Relaxed structures: InAlN2

In InAlN2, one In atom in 7 was replaced by Si, Zn or Sn. All runs used one cell of 28 atoms, in which the atoms and the lattice relaxed.

Si substituting for In in InAlN2 (R3m), 1 in 7, relaxed in r2SCAN (VASP):
{"group": "R3", "cell": {"a": 8.649, "c": 16.196}, "sites": [["Al", "3a", 0, 0, 0.7124], ["Al", "9b", 0.0462, 0.8145, 0.3774], ["Al", "9b", 0.1439, 0.4274, 0.7175], ["In", "9b", 0.0506, 0.8087, 0.8788], ["In", "9b", 0.1393, 0.4237, 0.2133], ["N", "3a", 0, 0, 0.1036], ["N", "3a", 0, 0, 0.5986], ["N", "9b", 0.0402, 0.8374, 0.2594], ["N", "9b", 0.042, 0.8041, 0.7438], ["N", "9b", 0.1419, 0.4279, 0.0791], ["N", "9b", 0.1486, 0.4316, 0.6034], ["Si", "3a", 0, 0, 0.2173]]}

Si substituting for In in InAlN2 (R3m), 1 in 7, relaxed in PBEsol (VASP):
{"group": "R3", "cell": {"a": 8.649, "c": 16.166}, "sites": [["Al", "3a", 0, 0, 0.7128], ["Al", "9b", 0.0464, 0.8144, 0.3777], ["Al", "9b", 0.1442, 0.4277, 0.7177], ["In", "9b", 0.0509, 0.8088, 0.8787], ["In", "9b", 0.1395, 0.4237, 0.2133], ["N", "3a", 0, 0, 0.1032], ["N", "3a", 0, 0, 0.5983], ["N", "9b", 0.0403, 0.8369, 0.2592], ["N", "9b", 0.0422, 0.8042, 0.744], ["N", "9b", 0.1419, 0.4277, 0.0793], ["N", "9b", 0.1487, 0.4314, 0.6029], ["Si", "3a", 0, 0, 0.2169]]}

Zn substituting for In in InAlN2 (R3m), 1 in 7, spin-polarized, relaxed in r2SCAN (VASP):
{"group": "R3", "cell": {"a": 8.644, "c": 16.397}, "sites": [["Al", "3a", 0, 0, 0.4275], ["Al", "9b", 0.0473, 0.8122, 0.0935], ["Al", "9b", 0.1469, 0.4325, 0.4293], ["In", "9b", 0.0519, 0.8087, 0.5932], ["In", "9b", 0.1417, 0.4231, 0.9271], ["N", "3a", 0, 0, 0.3138], ["N", "3a", 0, 0, 0.799], ["N", "9b", 0.0441, 0.8194, 0.9802], ["N", "9b", 0.046, 0.8081, 0.4608], ["N", "9b", 0.1423, 0.4277, 0.7951], ["N", "9b", 0.1457, 0.4283, 0.3153], ["Zn", "3a", 0, 0, 0.9261]]}

Zn substituting for In in InAlN2 (R3m), 1 in 7, spin-polarized, relaxed in PBEsol (VASP):
{"group": "R3", "cell": {"a": 8.641, "c": 16.366}, "sites": [["Al", "3a", 0, 0, 0.2865], ["Al", "9b", 0.0477, 0.2342, 0.9513], ["Al", "9b", 0.1454, 0.7139, 0.2873], ["In", "9b", 0.0521, 0.2436, 0.4538], ["In", "9b", 0.1418, 0.7185, 0.7878], ["N", "3a", 0, 0, 0.4007], ["N", "3a", 0, 0, 0.9149], ["N", "9b", 0.0479, 0.239, 0.5857], ["N", "9b", 0.0507, 0.2383, 0.066], ["N", "9b", 0.1414, 0.7127, 0.92], ["N", "9b", 0.1531, 0.7108, 0.4013], ["Zn", "3a", 0, 0, 0.7885]]}

Sn substituting for In in InAlN2 (R3m), 1 in 7, relaxed in r2SCAN (VASP):
{"group": "R3", "cell": {"a": 8.743, "c": 16.483}, "sites": [["Al", "3a", 0, 0, 0.4271], ["Al", "9b", 0.0471, 0.8098, 0.0948], ["Al", "9b", 0.141, 0.4256, 0.4279], ["In", "9b", 0.048, 0.811, 0.5936], ["In", "9b", 0.142, 0.4294, 0.927], ["N", "3a", 0, 0, 0.3145], ["N", "3a", 0, 0, 0.7984], ["N", "9b", 0.0461, 0.8085, 0.4604], ["N", "9b", 0.0465, 0.8141, 0.9804], ["N", "9b", 0.1428, 0.4291, 0.7941], ["N", "9b", 0.1441, 0.4289, 0.3155], ["Sn", "3a", 0, 0, 0.9285]]}

Sn substituting for In in InAlN2 (R3m), 1 in 7, relaxed in PBEsol (VASP):
{"group": "R3", "cell": {"a": 8.743, "c": 16.443}, "sites": [["Al", "3a", 0, 0, 0.2868], ["Al", "9b", 0.0487, 0.241, 0.9528], ["Al", "9b", 0.1431, 0.7138, 0.2858], ["In", "9b", 0.046, 0.2373, 0.4539], ["In", "9b", 0.1443, 0.7146, 0.7874], ["N", "3a", 0, 0, 0.4001], ["N", "3a", 0, 0, 0.9159], ["N", "9b", 0.0471, 0.2376, 0.5867], ["N", "9b", 0.0486, 0.2378, 0.0659], ["N", "9b", 0.1419, 0.7128, 0.9204], ["N", "9b", 0.1472, 0.7132, 0.4008], ["Sn", "3a", 0, 0, 0.7858]]}
